Relaxed structures: W2IrRh

Films of W2IrRh with (100) faces were cut to different thicknesses. Each has the bulk's composition, and bare surfaces. Indices refer to the conventional cell of the ordered crystal (I4/mmm). On the tetragonal axes of the simpler crystal in which Rh and Ir aren't told apart, (100) is of the type {110}. The in-plane lattice was held at the bulk's, and all atoms relaxed.

W2IrRh (I4/mmm), relaxed in PBEsol:
{"group": "I4/mmm", "cell": {"a": 3.873, "c": 7.773}, "sites": [["Ir", "2b", 0, 0, 0.5], ["Rh", "2a", 0, 0, 0], ["W", "4d", 0, 0.5, 0.25]]}

W2IrRh (I4/mmm), relaxed in r2SCAN+D3(BJ):
{"group": "I4/mmm", "cell": {"a": 3.875, "c": 7.778}, "sites": [["Ir", "2b", 0, 0, 0.5], ["Rh", "2a", 0, 0, 0], ["W", "4d", 0, 0.5, 0.25]]}

The (100) surface of W2IrRh (I4/mmm), 3.9 Å film, relaxed in r2SCAN:
8
Lattice="3.8884 0 0 0 7.806 0 0 0 14.9367" pbc="T T F"
Rh 1.944 3.903 6.389
W 0 1.778 6.643
W 0 6.028 6.643
Ir 1.944 0 6.789
Ir 0 3.903 8.148
W 1.944 2.125 8.294
W 1.944 5.681 8.294
Rh 0 0 8.547

The (100) surface of W2IrRh (I4/mmm), 3.9 Å film, relaxed in PBEsol:
8
Lattice="3.8731 0 0 0 7.7732 0 0 0 14.9367" pbc="T T F"
Rh 1.937 3.887 6.416
W 0 1.793 6.639
W 0 5.981 6.639
Ir 1.937 0 6.773
Ir 0 3.887 8.164
W 1.937 2.094 8.298
W 1.937 5.679 8.298
Rh 0 0 8.521

The (100) surface of W2IrRh (I4/mmm), 3.9 Å film, relaxed in r2SCAN+D3(BJ):
8
Lattice="3.8746 0 0 0 7.7787 0 0 0 14.9367" pbc="T T F"
Rh 1.937 3.889 6.389
W 0 1.78 6.636
W 0 5.998 6.636
Ir 1.937 0 6.78
Ir 0 3.889 8.157
W 1.937 2.109 8.301
W 1.937 5.67 8.301
Rh 0 0 8.548

The (100) surface of W2IrRh (I4/mmm), 5.8 Å film, relaxed in r2SCAN:
12
Lattice="3.8884 0 0 0 7.806 0 0 0 16.8734" pbc="T T F"
Ir 1.944 0 6.596
W 0 1.914 6.56
Rh 1.944 3.903 6.557
W 0 5.892 6.56
Rh 0 0 8.437
W 1.944 1.952 8.437
Ir 0 3.903 8.437
W 1.944 5.854 8.437
Ir 1.944 0 10.277
W 0 1.914 10.314
Rh 1.944 3.903 10.316
W 0 5.892 10.314

The (100) surface of W2IrRh (I4/mmm), 5.8 Å film, relaxed in PBEsol:
12
Lattice="3.8731 0 0 0 7.7732 0 0 0 16.8734" pbc="T T F"
Ir 1.937 0 6.602
W 0 1.909 6.559
Rh 1.937 3.887 6.568
W 0 5.864 6.559
Rh 0 0 8.437
W 1.937 1.944 8.437
Ir 0 3.887 8.437
W 1.937 5.829 8.437
Ir 1.937 0 10.271
W 0 1.909 10.314
Rh 1.937 3.887 10.305
W 0 5.864 10.314

The (100) surface of W2IrRh (I4/mmm), 5.8 Å film, relaxed in r2SCAN+D3(BJ):
12
Lattice="3.8746 0 0 0 7.7787 0 0 0 16.8734" pbc="T T F"
Ir 1.937 0 6.592
W 0 1.908 6.551
Rh 1.937 3.889 6.553
W 0 5.871 6.551
Rh 0 0 8.437
W 1.937 1.946 8.437
Ir 0 3.889 8.437
W 1.937 5.833 8.437
Ir 1.937 0 10.281
W 0 1.908 10.323
Rh 1.937 3.889 10.32
W 0 5.871 10.323

The (100) surface of W2IrRh (I4/mmm), 7.7 Å film, relaxed in r2SCAN:
16
Lattice="3.8884 0 0 0 7.806 0 0 0 18.8101" pbc="T T F"
Rh 1.944 3.903 6.526
Ir 1.944 0 6.602
W 0 1.905 6.598
W 0 5.902 6.598
W 1.944 1.952 8.36
Ir 0 3.903 8.38
W 1.944 5.854 8.36
Rh 0 0 8.483
Rh 1.944 3.903 10.328
Ir 1.944 0 10.43
W 0 1.951 10.45
W 0 5.855 10.45
W 1.944 1.999 12.213
Ir 0 3.903 12.208
W 1.944 5.808 12.213
Rh 0 0 12.284

The (100) surface of W2IrRh (I4/mmm), 7.7 Å film, relaxed in PBEsol:
16
Lattice="3.8731 0 0 0 7.7732 0 0 0 18.8101" pbc="T T F"
Rh 1.937 3.887 6.545
Ir 1.937 0 6.609
W 0 1.903 6.605
W 0 5.871 6.605
W 1.937 1.943 8.371
Ir 0 3.887 8.389
W 1.937 5.83 8.371
Rh 0 0 8.481
Rh 1.937 3.887 10.33
Ir 1.937 0 10.421
W 0 1.943 10.44
W 0 5.83 10.44
W 1.937 1.984 12.205
Ir 0 3.887 12.201
W 1.937 5.789 12.205
Rh 0 0 12.265

The (100) surface of W2IrRh (I4/mmm), 7.7 Å film, relaxed in r2SCAN+D3(BJ):
16
Lattice="3.8746 0 0 0 7.7787 0 0 0 18.8101" pbc="T T F"
Rh 1.937 3.889 6.524
Ir 1.937 0 6.598
W 0 1.899 6.591
W 0 5.879 6.591
W 1.937 1.945 8.363
Ir 0 3.889 8.383
W 1.937 5.833 8.363
Rh 0 0 8.483
Rh 1.937 3.889 10.327
Ir 1.937 0 10.427
W 0 1.944 10.447
W 0 5.835 10.447
W 1.937 1.99 12.22
Ir 0 3.889 12.212
W 1.937 5.789 12.22
Rh 0 0 12.286

The (100) surface of W2IrRh (I4/mmm), 9.7 Å film, relaxed in r2SCAN:
20
Lattice="3.8884 0 0 0 7.806 0 0 0 20.7468" pbc="T T F"
Rh 1.944 3.903 6.528
Ir 1.944 0 6.599
W 0 1.892 6.593
W 0 5.914 6.593
W 1.944 1.957 8.37
Ir 0 3.903 8.399
W 1.944 5.849 8.37
Rh 0 0 8.478
Ir 1.944 0 10.373
W 0 1.969 10.373
Rh 1.944 3.903 10.373
W 0 5.837 10.373
Rh 0 0 12.269
Ir 0 3.903 12.348
W 1.944 1.957 12.377
W 1.944 5.849 12.377
Ir 1.944 0 14.148
W 0 1.892 14.154
Rh 1.944 3.903 14.219
W 0 5.914 14.154

The (100) surface of W2IrRh (I4/mmm), 9.7 Å film, relaxed in PBEsol:
20
Lattice="3.8731 0 0 0 7.7732 0 0 0 20.7468" pbc="T T F"
Rh 1.937 3.887 6.548
Ir 1.937 0 6.609
W 0 1.891 6.604
W 0 5.882 6.604
W 1.937 1.948 8.379
Ir 0 3.887 8.41
W 1.937 5.825 8.379
Rh 0 0 8.482
Ir 1.937 0 10.373
W 0 1.958 10.373
Rh 1.937 3.887 10.373
W 0 5.815 10.373
Rh 0 0 12.265
Ir 0 3.887 12.337
W 1.937 1.948 12.367
W 1.937 5.825 12.367
Ir 1.937 0 14.138
W 0 1.891 14.143
W 0 5.882 14.143
Rh 1.937 3.887 14.198

The (100) surface of W2IrRh (I4/mmm), 9.7 Å film, relaxed in r2SCAN+D3(BJ):
20
Lattice="3.8746 0 0 0 7.7787 0 0 0 20.7468" pbc="T T F"
Rh 1.937 3.889 6.527
Ir 1.937 0 6.598
W 0 1.886 6.587
W 0 5.892 6.587
W 1.937 1.95 8.373
Ir 0 3.889 8.403
W 1.937 5.829 8.373
Rh 0 0 8.48
Ir 1.937 0 10.373
W 0 1.962 10.373
Rh 1.937 3.889 10.373
W 0 5.816 10.373
Rh 0 0 12.267
Ir 0 3.889 12.344
W 1.937 1.95 12.373
W 1.937 5.829 12.373
Ir 1.937 0 14.149
W 0 1.886 14.16
Rh 1.937 3.889 14.219
W 0 5.892 14.16
